Relaxed structures: MoCo3

The amount of Al in MoCo3 was varied, by putting it in place of one Mo atom in cells of 24 and 16 atoms. In each cell the atoms and the lattice relaxed.

MoCo3 (P63/mmc), spin-polarized, relaxed in SOGGA (VASP):
{"group": "P6_3/mmc", "cell": {"a": 5.022, "c": 4.018}, "sites": [["Co", "6h", 0.1617, 0.3234, 0.75], ["Mo", "2c", "1/3", "2/3", 0.25]]}

Al substituting for Mo in MoCo3 (P63/mmc), 16.7% Al, spin-polarized, relaxed in r2SCAN (our DFT code):
{"group": "R32", "cell": {"a": 8.748, "c": 12.182}, "sites": [["Al", "3a", 0, 0, 0], ["Co", "9d", 0, 0.5059, 0], ["Co", "9e", 0, 0.8289, 0.5], ["Co", "18f", 0.0001, 0.8291, 0.1671], ["Co", "18f", 0.0003, 0.5043, 0.3332], ["Mo", "6c", 0, 0, 0.3318], ["Mo", "9e", 0, 0.3329, 0.5]]}

Al substituting for Mo in MoCo3 (P63/mmc), 16.7% Al, spin-polarized, relaxed in PBEsol (our DFT code):
{"group": "R32", "cell": {"a": 8.699, "c": 12.085}, "sites": [["Al", "3a", 0, 0, 0], ["Co", "9d", 0, 0.5061, 0], ["Co", "9e", 0, 0.8275, 0.5], ["Co", "18f", 0.0002, 0.8277, 0.8328], ["Co", "18f", 0.0006, 0.5052, 0.3333], ["Mo", "6c", 0, 0, 0.3313], ["Mo", "9e", 0, 0.3328, 0.5]]}

Al substituting for Mo in MoCo3 (P63/mmc), 16.7% Al, spin-polarized, relaxed in SOGGA (VASP):
{"group": "R32", "cell": {"a": 8.67, "c": 12.049}, "sites": [["Al", "3a", 0, 0, 0], ["Co", "9d", 0, 0.5062, 0], ["Co", "9e", 0, 0.8274, 0.5], ["Co", "18f", 0.0002, 0.8276, 0.8328], ["Co", "18f", 0.0006, 0.5053, 0.3333], ["Mo", "6c", 0, 0, 0.3315], ["Mo", "9e", 0, 0.3328, 0.5]]}

Al substituting for Mo in MoCo3 (P63/mmc), 16.7% Al, spin-polarized, relaxed in r2SCAN+rVV10 (our DFT code):
{"group": "R32", "cell": {"a": 8.723, "c": 12.149}, "sites": [["Al", "3a", 0, 0, 0], ["Co", "9d", 0, 0.5059, 0], ["Co", "9e", 0, 0.8289, 0.5], ["Co", "18f", 0.0001, 0.829, 0.1671], ["Co", "18f", 0.0002, 0.5043, 0.3332], ["Mo", "6c", 0, 0, 0.3317], ["Mo", "9e", 0, 0.3329, 0.5]]}

Al substituting for Mo in MoCo3 (P63/mmc), 25% Al, spin-polarized, relaxed in r2SCAN (our DFT code):
{"group": "P-6m2", "cell": {"a": 5.053, "c": 8.123}, "sites": [["Al", "1a", 0, 0, 0], ["Co", "3j", 0.5057, 0.0114, 0], ["Co", "3k", 0.5046, 0.0092, 0.5], ["Co", "6n", 0.341, 0.1705, 0.2513], ["Mo", "1b", 0, 0, 0.5], ["Mo", "2h", "1/3", "2/3", 0.249]]}

Al substituting for Mo in MoCo3 (P63/mmc), 25% Al, spin-polarized, relaxed in PBEsol (our DFT code):
{"group": "P-6m2", "cell": {"a": 5.02, "c": 8.046}, "sites": [["Al", "1a", 0, 0, 0], ["Co", "3j", 0.5052, 0.0103, 0], ["Co", "3k", 0.5059, 0.0118, 0.5], ["Co", "6n", 0.3453, 0.1726, 0.2511], ["Mo", "1b", 0, 0, 0.5], ["Mo", "2h", "1/3", "2/3", 0.2482]]}

Al substituting for Mo in MoCo3 (P63/mmc), 25% Al, spin-polarized, relaxed in SOGGA (VASP):
{"group": "P-6m2", "cell": {"a": 5.004, "c": 8.021}, "sites": [["Al", "1a", 0, 0, 0], ["Co", "3j", 0.5052, 0.0105, 0], ["Co", "3k", 0.506, 0.012, 0.5], ["Co", "6n", 0.3455, 0.1727, 0.2511], ["Mo", "1b", 0, 0, 0.5], ["Mo", "2h", "1/3", "2/3", 0.2484]]}

Al substituting for Mo in MoCo3 (P63/mmc), 25% Al, spin-polarized, relaxed in r2SCAN+rVV10 (our DFT code):
{"group": "P-6m2", "cell": {"a": 5.039, "c": 8.097}, "sites": [["Al", "1a", 0, 0, 0], ["Co", "3j", 0.5057, 0.0113, 0], ["Co", "3k", 0.5047, 0.0093, 0.5], ["Co", "6n", 0.3413, 0.1707, 0.2513], ["Mo", "1b", 0, 0, 0.5], ["Mo", "2h", "1/3", "2/3", 0.2489]]}
